Crystal record: Mg4SnZnO6 (C2/m)

Mg4SnZnO6 was built from Mg4CdZnO6 (C2/m; itself made from Mg2ZnO3 by substitution) by replacing Cd by Sn.

HSE06: hybrid DFT (our DFT code), gave the structure
r2SCAN: meta-GGA DFT (our DFT code), relaxed for itself
SevenNet-0+D3(BJ): machine-learned potential, relaxed for itself

Computing times, on virtual CPUs of a shared AMD EPYC server
Method | k-points | One run
HSE06 (our DFT code) | 9×6×9 | 64 s on 8 CPUs
HSE06 (VASP) | 5×3×5 | not given
r2SCAN (our DFT code) | 9×6×9 | 2 min on 1 CPU
r2SCAN-L (VASP) | 9×6×9 | not given
r2SCAN+D3(BJ)-ATM (our DFT code) | 9×6×9 | 93 s on 2 CPUs
CAM-B3LYP (VASP) | 5×3×5 | not given
SevenNet-0+D3(BJ) | n/a | under 1 s on 1 CPU
One run is the wall time to compute the 12-atom cell from scratch, at fixed geometry with those k-points, plus any analysis of its bands, orbitals and charges, which differs between methods. Semilocal runs correct the energies, forces and stresses of HSE06 (VASP) for a coarse k-mesh, and a single run's time leaves them out.

A machine-learned potential finds that this structure, once disturbed, distorts and gains at least 71 meV per atom.

The crystal is monoclinic (C2/m). Its primitive cell in extended XYZ format, in Å:
12
Lattice="0 3.045 0 -1.8587 0 5.0436 6.4184 -1.5225 5.0313" pbc="T T T"
O 4.241 1.522 6.172
O 0.319 0 3.903
O 2.772 1.522 3.719
O 3.528 0 8.941
O 1.032 1.522 1.134
O 1.788 0 6.356
Mg 0.991 1.522 5.082
Mg 3.569 0 4.993
Mg 1.923 0 2.526
Mg 2.637 1.522 7.549
Zn 0 0 0
Sn -0.929 1.522 2.522

Mg has 6 O at 2.04 to 2.25 Å; Zn has 6 O at 2.16 to 2.46 Å; Sn has 6 O at 2.40 Å.

At 0 K, PBEsol in our DFT code finds it unstable, with imaginary vibration at the zone centre (down to 84i cm⁻¹).

Property | HSE06 | r2SCAN | SevenNet-0+D3(BJ)
Band gap (eV) | 1.61 | 1.21 | n/a
Formation energy (eV/atom) | −2.067 | −2.230 | −2.204
Volume per atom (Å³) | 10.59 | 10.59 | 10.62
Bulk modulus (GPa) | n/a | n/a | 158
Harmonic-mean electron mass (m_e) | n/a | 0.772 | n/a
Harmonic-mean hole mass (m_e) | n/a | 2.08 | n/a

In HSE06 the gap is indirect. CAM-B3LYP typically makes a semiconductor's gap 2.5 eV too wide. The hybrid CAM-B3LYP in the program VASP disagrees on the band gap, giving 4.81 eV.